Ca2PtPd (P4/mmm)

This crystal was built from Mg2PtPd (P4/mmm) by replacing Mg by Ca.

Method
Our DFT code relaxed the cell in PBEsol, with our DFT code's soft PAW datasets, plane waves to 420 eV, Gaussian smearing of 0.1 eV. A copy was also relaxed with the hybrid HSE06 (our DFT code).

Computing times, on virtual CPUs of a shared AMD EPYC server
Method | k-points | One run
PBEsol (our DFT code) | 11×11×5 | 17 s on 1 CPU
SCAN (VASP) | 11×11×5 | not given
TM (VASP) | 11×11×5 | not given
HSE06 (our DFT code) | 9×9×4 | 45 s on 2 CPUs
HSE12s (our DFT code) | 9×9×4 | 51 s on 2 CPUs
One run is the wall time to compute the 4-atom cell from scratch, at fixed geometry with those k-points, plus any analysis of its bands, orbitals and charges, which differs between methods.

The cell's proportions changed by 27% as it relaxed. The plasma energy is the unscreened one, from the bands' slopes on the Fermi surface, which was sampled on a fine grid of its own, and not on the k-mesh. It is not the plasmon's energy, which is shifted by transitions between bands. Among metals that have been measured, Drude fits to optical data mostly come within 10% of such values for simple and noble metals. They are up to about 40% lower for transition metals and their compounds, and lower still for strongly correlated ones. The mean over directions is a root mean square, and can be far from the value in any one direction: here the values in the basal plane and along c differ by a factor of up to 1.5. Spin-orbit coupling can matter with Pt: in tests on metals with 5d elements, it lowered the plasma energy by 5% typically and 17% at most. The resistivity is only the part that phonons cause in a perfect, ordered crystal, by the Boltzmann equation with harmonic phonons and no thermal expansion. In tests, half of 74 compounds measured 1.1 to 2 times r2SCAN's value, or 1.2 to 2.1 times PBEsol's, in part from their defects. A quarter measured more, carbides often several times as much, and a few about a third less than was computed. Spin-orbit coupling is left out, and can matter with Pt: in tests with Ta, W, Re, Ir and Pt, leaving it out put the resistivity 4 to 36% low. The mean over directions is the inverse of the mean conductivity, and is near a polycrystal's value. HSE06 tends to make a metal's bands too wide and its moments too large, so a GGA is often nearer to measurement.

Structure
The crystal is tetragonal (P4/mmm). Its primitive cell in extended XYZ format, in Å:
4
Lattice="3.5567 0 0 0 3.5567 0 0 0 6.4451" pbc="T T T"
Ca 0 0 1.635
Ca 0 0 4.81
Pd 1.778 1.778 0
Pt 1.778 1.778 3.223

Stability
At 0 K, PBEsol finds no imaginary vibration in a supercell of 128 atoms.

Properties
Property | PBEsol | HSE06
Formation energy (eV/atom) | −0.705 | −0.818
Volume per atom (Å³) | 20.38 | 21.40
Resistivity from phonons at 300 K (mean over directions), in μΩ cm | 7.31 | n/a
Drude plasma energy (mean over directions), in eV | 4.58 | n/a

It has no band gap in PBEsol. It has none in HSE06 or HSE12s either.